Computed properties of TiOs2Pb (Fm-3m)

TiOs2Pb was modelled from TiRu2Ge (Fm-3m) by replacing Ru by Os, then replacing Ge by Pb.

How was it computed?
We optimised the atoms and lattice with plane-wave r2SCAN in our DFT code, keeping the symmetry. We then ran RPA@r2SCAN (VASP) on the result. For comparison we relaxed it with PBEsol (our DFT code).

Computing times, on virtual CPUs of a shared AMD EPYC server
Method | k-points | One run
r2SCAN (our DFT code) | 11×11×11 | 39 s on 1 CPU
r2SCAN (VASP) | 11×11×11 | not given
PBEsol (our DFT code) | 11×11×11 | 21 s on 1 CPU
HLE17 (VASP) | 11×11×11 | not given
rSCAN (VASP) | 11×11×11 | not given
HISS (our DFT code) | 9×9×9 | 41 s on 4 CPUs
HSE06 (our DFT code) | 9×9×9 | 38 s on 4 CPUs
RPA@r2SCAN (VASP) | n/a | not given
One run is the wall time to compute the 4-atom cell from scratch, at fixed geometry with those k-points, plus any analysis of its bands, orbitals and charges, which differs between methods. The RPA's time for a cell covers about twenty starts of its program, on the primitive cell and several k-meshes, which count as one run.

The RPA's numerical error is about 5 meV per atom in a crystal with a clear gap and 15 in one without, or at times three times that, so it doesn't resolve smaller differences. The density of states is a broadened average over interpolated bands, and can be 20% or more from the value at the Fermi level itself.

What does the calculation predict?
Formation energy (eV/atom): r2SCAN gives 0.133, PBEsol gives 0.215, RPA@r2SCAN gives 0.144
Volume per atom (Å³): r2SCAN gives 16.24, PBEsol gives 16.03
Bulk modulus (GPa): PBEsol gives 235
Density of states at E_F (states/eV per atom): r2SCAN gives 0.25, PBEsol gives 0.21
Shear modulus (GPa): PBEsol gives 95
Debye temperature from elasticity (K): PBEsol gives 318

It has no band gap in r2SCAN, and the states at the Fermi level are mainly Ti d and Os d. The hybrid HISS in our DFT code disagrees on the shear modulus, giving 131 GPa. The hybrid HSE06 in our DFT code disagrees on the formation energy, giving 0.010 eV/atom.

What is known of its stability?
At 0 K, r2SCAN finds no imaginary vibration at the zone centre. In r2SCAN it is unstable against its elements.

Where are the atoms?
The crystal is cubic (Fm-3m). Its primitive cell in POSCAR format:
TiOs2Pb
1.0
2.2563 3.1909 -2.2563
2.2563 3.1909 2.2563
4.5126 0 0
Ti Pb Os
1 1 2
Direct
0 0 0
0.5 0.5 0.5
0.25 0.25 0.25
0.75 0.75 0.75